Crystal record: SrGe2Se3 (P-3m1)

This crystal was derived from SrSn2Te3 (P-3m1) by replacing Sn by Ge, then replacing Te by Se.

Structure relaxed by r2SCAN in our DFT code. Also run on that structure: G0W0@PBE (ABINIT). Relaxed separately: PBEsol (our DFT code).

Computing times, on virtual CPUs of a shared AMD EPYC server
Method | k-points | One run
r2SCAN (our DFT code) | 7×7×2 | 29 s on 1 CPU
PBEsol (our DFT code) | 7×7×2 | 16 s on 1 CPU
SCAN (GPAW) | 7×7×2 | not given
MS-B86bl (VASP) | 7×7×2 | not given
M06-SX (VASP) | 5×5×2 | not given
HSE06 (VASP) | 5×5×2 | not given
G0W0@PBE (ABINIT) | 3×3×1 | not given
One run is the wall time to compute the 6-atom cell from scratch, at fixed geometry with those k-points, plus any analysis of its bands, orbitals and charges, which differs between methods. Semilocal runs correct the energies, forces and stresses of M06-SX (VASP) and HSE06 (VASP) for a coarse k-mesh, and a single run's time leaves them out.

A machine-learned potential finds that this structure, once disturbed, distorts and gains at least 9 meV per atom. The G0W0@PBE gap is rough, as its k-mesh is coarse.

The crystal is trigonal (P-3m1). Its primitive cell in JSON:
{"lattice_angstrom": [[4.1433, 0.0, 0.0], [-2.0717, 3.5882, 0.0], [0.0, 0.0, 10.1947]], "species": ["Sr", "Ge", "Ge", "Se", "Se", "Se"], "fractional": [[0.0, 0.0, 0.0], [0.3333, 0.6667, 0.3458], [0.6667, 0.3333, 0.6542], [0.0, 0.0, 0.5], [0.3333, 0.6667, 0.8113], [0.6667, 0.3333, 0.1887]]}

At 0 K, r2SCAN finds it unstable, with imaginary vibration at the zone centre (down to 80i cm⁻¹).

Property | r2SCAN | G0W0@PBE | PBEsol
Band gap (eV) | 1.04 | 1.18 | 0.74
Formation energy (eV/atom) | −0.805 | n/a | −0.779
Volume per atom (Å³) | 25.26 | n/a | 24.38
Bulk modulus (GPa) | n/a | n/a | 58
Harmonic-mean electron mass (m_e) | 0.207 | n/a | 0.177

In r2SCAN the gap is direct; the valence edge is mainly Se p and Ge s; the conduction edge is mainly Ge p and Se s. The hybrid M06-SX in the program VASP disagrees on the band gap, giving 1.60 eV. QSGW in the program VASP has no result, as its cycles of GW didn't settle.